Relaxed structures: Ca2TiMnO6

In Ca2TiMnO6, every Mn atom was replaced by V, Cr, Mo or Sn. Each began in the structure of Ca2TiMnO6, and the atoms and the lattice relaxed within its symmetry.

Ca2TiMoO6 (P4/mmm), held on the lattice of Ca2TiMnO6, relaxed in PBEsol:
{"group": "P4/mmm", "cell": {"a": 3.788, "c": 7.523}, "sites": [["Ca", "2g", 0, 0, 0.2339], ["Mo", "1d", 0.5, 0.5, 0.5], ["O", "2e", 0, 0.5, 0.5], ["O", "2f", 0, 0.5, 0], ["O", "2h", 0.5, 0.5, 0.2461], ["Ti", "1c", 0.5, 0.5, 0]]}
